Relaxed structures: YMoN3

Films of YMoN3 with (010) faces were cut to different thicknesses. Each has the bulk's composition, and bare surfaces. Indices refer to the conventional cell of the ordered crystal (P21/m). The in-plane lattice was held at the bulk's, and all atoms relaxed.

The (010) surface of YMoN3 (P21/m), 3.6 Å film, relaxed in HSE06:
10
Lattice="7.9753 -0.0042 0 -1.8709 5.2179 0 0 0 14.8166" pbc="T T F"
N 3.231 0.034 6.308
N 6.765 0.412 6.588
Y 1.029 0.984 6.553
Mo 4.975 0.852 6.866
N 4.778 2.554 6.977
N 1.326 2.66 7.84
Mo 1.13 4.362 7.951
N -0.661 4.801 8.228
Y 5.075 4.23 8.264
N 2.874 5.18 8.509

The (010) surface of YMoN3 (P21/m), 3.6 Å film, relaxed in PBEsol:
10
Lattice="7.9864 -0.0013 0 -1.8716 5.2042 0 0 0 14.8166" pbc="T T F"
N 3.237 0.036 6.304
N 6.785 0.427 6.603
Y 1.034 0.975 6.552
Mo 4.976 0.857 6.863
N 4.767 2.579 6.964
N 1.348 2.624 7.853
Mo 1.139 4.346 7.954
N -0.67 4.776 8.214
Y 5.081 4.228 8.265
N 2.878 5.167 8.512

The (010) surface of YMoN3 (P21/m), 3.6 Å film, relaxed in r2SCAN:
10
Lattice="8.0117 -0.0109 0 -1.8839 5.2364 0 0 0 14.8166" pbc="T T F"
N 3.254 0.025 6.296
Y 1.038 0.985 6.547
N 6.798 0.428 6.597
Mo 4.993 0.861 6.869
N 4.779 2.579 6.967
N 1.349 2.646 7.849
Mo 1.135 4.364 7.947
N -0.67 4.797 8.219
Y 5.09 4.241 8.269
N 2.874 5.201 8.52

The (010) surface of YMoN3 (P21/m), 5.4 Å film, relaxed in HSE06:
15
Lattice="7.9753 -0.0042 0 -1.8709 5.2179 0 0 0 16.6332" pbc="T T F"
N 6.837 0.414 6.313
N 1.268 5.196 6.48
Mo 5.039 0.786 6.574
Y 1.055 1.113 6.609
N 4.856 2.456 6.746
N 1.135 2.695 8.317
Y 5.118 4.127 8.317
Mo 1.114 4.483 8.317
N -0.759 5.012 8.317
N 3.107 5.194 8.317
N 4.856 2.456 9.887
Y 1.055 1.113 10.024
Mo 5.039 0.786 10.059
N 1.268 5.196 10.153
N 6.837 0.414 10.32

The (010) surface of YMoN3 (P21/m), 5.4 Å film, relaxed in PBEsol:
15
Lattice="7.9864 -0.0013 0 -1.8716 5.2042 0 0 0 16.6332" pbc="T T F"
N 6.868 0.418 6.344
N 1.277 5.168 6.463
Mo 5.035 0.776 6.567
Y 1.064 1.114 6.618
N 4.831 2.457 6.795
N 1.138 2.663 8.317
Y 5.133 4.162 8.317
Mo 1.126 4.47 8.317
N -0.748 4.995 8.317
N 3.108 5.202 8.317
N 4.831 2.457 9.839
Y 1.064 1.114 10.015
Mo 5.035 0.776 10.066
N 1.277 5.168 10.17
N 6.868 0.418 10.289

The (010) surface of YMoN3 (P21/m), 5.4 Å film, relaxed in r2SCAN:
15
Lattice="8.0117 -0.0109 0 -1.8839 5.2364 0 0 0 16.6332" pbc="T T F"
N 6.875 0.425 6.313
N 1.277 5.198 6.464
Mo 5.058 0.788 6.571
Y 1.064 1.116 6.603
N 4.854 2.474 6.741
N 1.143 2.682 8.317
Y 5.138 4.134 8.317
Mo 1.117 4.486 8.317
N -0.763 5.017 8.317
N 3.117 5.211 8.317
N 4.854 2.474 9.892
Y 1.064 1.116 10.03
Mo 5.058 0.788 10.063
N 1.277 5.198 10.17
N 6.875 0.425 10.32

The (010) surface of YMoN3 (P21/m), 7.3 Å film, relaxed in HSE06:
20
Lattice="7.9753 -0.0042 0 -1.8709 5.2179 0 0 0 18.4497" pbc="T T F"
N 6.792 0.295 6.382
N 1.307 5.128 6.403
Y 0.972 0.983 6.537
Mo 5.037 0.717 6.745
N 4.876 2.408 6.821
N 1.138 2.606 8.091
Mo 1.036 4.378 8.111
N -0.77 4.851 8.221
Y 5.073 4.022 8.343
N 3.041 5.153 8.466
N 3.063 0.061 9.984
Y 1.031 1.191 10.107
N 6.874 0.363 10.229
Mo 5.068 0.836 10.338
N 4.966 2.607 10.359
N 1.229 2.805 11.629
Mo 1.068 4.496 11.705
Y 5.132 4.23 11.912
N 4.798 0.086 12.047
N -0.687 4.919 12.067

The (010) surface of YMoN3 (P21/m), 7.3 Å film, relaxed in PBEsol:
20
Lattice="7.9864 -0.0013 0 -1.8716 5.2042 0 0 0 18.4497" pbc="T T F"
N 6.811 0.288 6.412
N 1.313 5.112 6.402
Y 0.975 0.959 6.547
Mo 5.037 0.707 6.762
N 4.875 2.42 6.836
N 1.148 2.56 8.091
Mo 1.041 4.351 8.116
N -0.776 4.812 8.228
Y 5.08 4.012 8.356
N 3.044 5.125 8.484
N 3.07 0.078 9.966
Y 1.035 1.191 10.094
N 6.891 0.391 10.222
Mo 5.073 0.852 10.334
N 4.967 2.643 10.359
N 1.239 2.783 11.613
Mo 1.078 4.495 11.688
Y 5.14 4.244 11.903
N 4.802 0.091 12.048
N -0.697 4.915 12.038

The (010) surface of YMoN3 (P21/m), 7.3 Å film, relaxed in r2SCAN:
20
Lattice="8.0117 -0.0109 0 -1.8839 5.2364 0 0 0 18.4497" pbc="T T F"
N 6.827 0.305 6.378
N 1.315 5.132 6.389
Y 0.98 0.982 6.529
Mo 5.057 0.718 6.744
N 4.875 2.425 6.816
N 1.148 2.591 8.095
Mo 1.037 4.38 8.108
N -0.779 4.85 8.216
Y 5.091 4.026 8.343
N 3.053 5.162 8.469
N 3.075 0.063 9.981
Y 1.037 1.199 10.106
N 6.907 0.376 10.234
Mo 5.091 0.846 10.342
N 4.98 2.635 10.355
N 1.253 2.8 11.634
Mo 1.071 4.507 11.706
Y 5.148 4.243 11.921
N 4.813 0.093 12.061
N -0.699 4.92 12.071
